Relaxed structures: In2F3

In In2F3, every In atom was replaced by Al or Ga. Each began in the structure of In2F3, and the atoms and the lattice relaxed within its symmetry.

In2F3 (C2/m), relaxed in AM05 (VASP):
{"group": "C2/m", "cell": {"a": 15.551, "b": 4.335, "c": 5.923, "beta": 111.22}, "sites": [["F", "4i", 0.0675, 0.5, 0.3039], ["F", "4i", 0.0846, 0, 0.6417], ["F", "4i", 0.1916, 0, 0.3651], ["In", "4i", 0.0378, 0, 0.2503], ["In", "4i", 0.2337, 0.5, 0.2047]]}

Al2F3 (C2/m), relaxed in PBEsol (GPAW) (doubtful: two programs disagree under PBEsol):
{"group": "C2/m", "cell": {"a": 13.727, "b": 3.665, "c": 7.082, "beta": 105.17}, "sites": [["Al", "4i", 0.0197, 0, 0.8334], ["Al", "4i", 0.2019, 0, 0.5689], ["F", "4i", 0.0232, 0.5, 0.7965], ["F", "4i", 0.0754, 0, 0.4029], ["F", "4i", 0.1429, 0, 0.7743]]}

Al2F3 (C2/m), relaxed in AM05 (SIESTA):
{"group": "C2/m", "cell": {"a": 13.84, "b": 3.693, "c": 7.083, "beta": 105.64}, "sites": [["Al", "4i", 0.0199, 0, 0.8341], ["Al", "4i", 0.2035, 0, 0.5725], ["F", "4i", 0.0233, 0.5, 0.7974], ["F", "4i", 0.0756, 0, 0.405], ["F", "4i", 0.1439, 0, 0.7808]]}

Ga2F3 (C2/m), relaxed in PBEsol (GPAW) (doubtful: two programs disagree under PBEsol):
{"group": "C2/m", "cell": {"a": 14.257, "b": 4.013, "c": 5.207, "beta": 107.53}, "sites": [["F", "4i", 0.0661, 0.5, 0.8217], ["F", "4i", 0.0856, 0, 0.5017], ["F", "4i", 0.1882, 0, 0.0118], ["Ga", "4i", 0.0382, 0, 0.8206], ["Ga", "4i", 0.2185, 0.5, 0.2615]]}

Ga2F3 (C2/m), relaxed in AM05 (VASP):
{"group": "C2/m", "cell": {"a": 14.563, "b": 4.032, "c": 5.138, "beta": 104.89}, "sites": [["F", "4i", 0.0679, 0.5, 0.8268], ["F", "4i", 0.0826, 0, 0.4959], ["F", "4i", 0.185, 0, 0.0055], ["Ga", "4i", 0.04, 0, 0.82], ["Ga", "4i", 0.2133, 0.5, 0.2596]]}

Al2F3 (C2/m), held on the lattice of In2F3, relaxed in r2SCAN (VASP):
{"group": "C2/m", "cell": {"a": 15.194, "b": 4.284, "c": 5.997, "beta": 112.81}, "sites": [["Al", "4i", 0.0318, 0, 0.226], ["Al", "4i", 0.2064, 0, 0.7916], ["F", "4i", 0.0376, 0.5, 0.278], ["F", "4i", 0.0747, 0, 0.713], ["F", "4i", 0.1532, 0, 0.444]]}

Al2F3 (C2/m), held on the lattice of In2F3, relaxed in PBEsol (GPAW):
{"group": "C2/m", "cell": {"a": 15.256, "b": 4.294, "c": 5.899, "beta": 111.77}, "sites": [["Al", "4i", 0.0333, 0, 0.2302], ["Al", "4i", 0.2079, 0, 0.7855], ["F", "4i", 0.04, 0.5, 0.2794], ["F", "4i", 0.0736, 0, 0.698], ["F", "4i", 0.1582, 0, 0.4295]]}

Al2F3 (C2/m), held on the lattice of In2F3, relaxed in AM05 (SIESTA):
{"group": "C2/m", "cell": {"a": 15.595, "b": 4.38, "c": 5.918, "beta": 110.41}, "sites": [["Al", "4i", 0.0318, 0, 0.2287], ["Al", "4i", 0.2053, 0, 0.7656], ["F", "4i", 0.0396, 0.5, 0.2769], ["F", "4i", 0.0715, 0, 0.6829], ["F", "4i", 0.156, 0, 0.4072]]}
